Relaxed structures: Cd5S4Se

In Cd5S4Se, every Cd atom was replaced by Mg, Mn, Zn or Hg. Each began in the structure of Cd5S4Se, and the atoms and the lattice relaxed within its symmetry.

Cd5S4Se (R3m), relaxed in PBE (SIESTA):
{"group": "R3m", "cell": {"a": 4.248, "c": 52.088}, "sites": [["Cd", "3a", 0, 0, 0.2], ["Cd", "3a", 0, 0, 0.4023], ["Cd", "3a", 0, 0, 0.5989], ["Cd", "3a", 0, 0, 0.8011], ["Cd", "3a", 0, 0, 0.9975], ["S", "3a", 0, 0, 0.1505], ["S", "3a", 0, 0, 0.5493], ["S", "3a", 0, 0, 0.7516], ["S", "3a", 0, 0, 0.9482], ["Se", "3a", 0, 0, 0.3506]]}

Mg5S4Se (R3m), relaxed in PBEsol (VASP):
{"group": "R3m", "cell": {"a": 4.033, "c": 49.454}, "sites": [["Mg", "3a", 0, 0, 0.0025], ["Mg", "3a", 0, 0, 0.1988], ["Mg", "3a", 0, 0, 0.4012], ["Mg", "3a", 0, 0, 0.5976], ["Mg", "3a", 0, 0, 0.8], ["S", "3a", 0, 0, 0.0519], ["S", "3a", 0, 0, 0.2483], ["S", "3a", 0, 0, 0.4507], ["S", "3a", 0, 0, 0.8495], ["Se", "3a", 0, 0, 0.6495]]}

Mg5S4Se (R3m), relaxed in PBE (SIESTA):
{"group": "R3m", "cell": {"a": 4.104, "c": 50.271}, "sites": [["Mg", "3a", 0, 0, 0.0025], ["Mg", "3a", 0, 0, 0.1988], ["Mg", "3a", 0, 0, 0.4012], ["Mg", "3a", 0, 0, 0.5976], ["Mg", "3a", 0, 0, 0.8], ["S", "3a", 0, 0, 0.0519], ["S", "3a", 0, 0, 0.2483], ["S", "3a", 0, 0, 0.4507], ["S", "3a", 0, 0, 0.8495], ["Se", "3a", 0, 0, 0.6495]]}

Mn5S4Se (R3m), spin-polarized, relaxed in PBE (SIESTA):
{"group": "R3m", "cell": {"a": 4.046, "c": 49.665}, "sites": [["Mn", "3a", 0, 0, 0.2], ["Mn", "3a", 0, 0, 0.403], ["Mn", "3a", 0, 0, 0.5985], ["Mn", "3a", 0, 0, 0.8015], ["Mn", "3a", 0, 0, 0.9969], ["S", "3a", 0, 0, 0.1505], ["S", "3a", 0, 0, 0.5491], ["S", "3a", 0, 0, 0.7519], ["S", "3a", 0, 0, 0.9477], ["Se", "3a", 0, 0, 0.3509]]}

Zn5S4Se (R3m), relaxed in PBEsol (VASP):
{"group": "R3m", "cell": {"a": 3.83, "c": 46.943}, "sites": [["S", "3a", 0, 0, 0.1505], ["S", "3a", 0, 0, 0.5493], ["S", "3a", 0, 0, 0.7516], ["S", "3a", 0, 0, 0.9482], ["Se", "3a", 0, 0, 0.3504], ["Zn", "3a", 0, 0, 0.2], ["Zn", "3a", 0, 0, 0.4024], ["Zn", "3a", 0, 0, 0.5989], ["Zn", "3a", 0, 0, 0.8012], ["Zn", "3a", 0, 0, 0.9975]]}

Zn5S4Se (R3m), relaxed in PBE (SIESTA):
{"group": "R3m", "cell": {"a": 3.919, "c": 48.084}, "sites": [["S", "3a", 0, 0, 0.0519], ["S", "3a", 0, 0, 0.2483], ["S", "3a", 0, 0, 0.4506], ["S", "3a", 0, 0, 0.8495], ["Se", "3a", 0, 0, 0.6496], ["Zn", "3a", 0, 0, 0.0026], ["Zn", "3a", 0, 0, 0.1988], ["Zn", "3a", 0, 0, 0.4011], ["Zn", "3a", 0, 0, 0.5975], ["Zn", "3a", 0, 0, 0.8]]}

Hg5S4Se (R3m), relaxed in PBE (SIESTA):
{"group": "R3m", "cell": {"a": 4.301, "c": 52.829}, "sites": [["Hg", "3a", 0, 0, 0.0028], ["Hg", "3a", 0, 0, 0.1988], ["Hg", "3a", 0, 0, 0.4013], ["Hg", "3a", 0, 0, 0.5975], ["Hg", "3a", 0, 0, 0.8], ["S", "3a", 0, 0, 0.0519], ["S", "3a", 0, 0, 0.2483], ["S", "3a", 0, 0, 0.4507], ["S", "3a", 0, 0, 0.8495], ["Se", "3a", 0, 0, 0.6493]]}

Mn5S4Se (R3m), held on the lattice of Cd5S4Se, spin-polarized, relaxed in PBEsol (VASP):
{"group": "R3m", "cell": {"a": 4.162, "c": 51.025}, "sites": [["Mn", "3a", 0, 0, 0.2], ["Mn", "3a", 0, 0, 0.4026], ["Mn", "3a", 0, 0, 0.5987], ["Mn", "3a", 0, 0, 0.8013], ["Mn", "3a", 0, 0, 0.9973], ["S", "3a", 0, 0, 0.1506], ["S", "3a", 0, 0, 0.5493], ["S", "3a", 0, 0, 0.7519], ["S", "3a", 0, 0, 0.948], ["Se", "3a", 0, 0, 0.3503]]}

Mn5S4Se (R3m), held on the lattice of Cd5S4Se, spin-polarized, relaxed in PBE (SIESTA):
{"group": "R3m", "cell": {"a": 4.248, "c": 52.085}, "sites": [["Mn", "3a", 0, 0, 0.0027], ["Mn", "3a", 0, 0, 0.1987], ["Mn", "3a", 0, 0, 0.4013], ["Mn", "3a", 0, 0, 0.5974], ["Mn", "3a", 0, 0, 0.8], ["S", "3a", 0, 0, 0.052], ["S", "3a", 0, 0, 0.2481], ["S", "3a", 0, 0, 0.4507], ["S", "3a", 0, 0, 0.8494], ["Se", "3a", 0, 0, 0.6497]]}
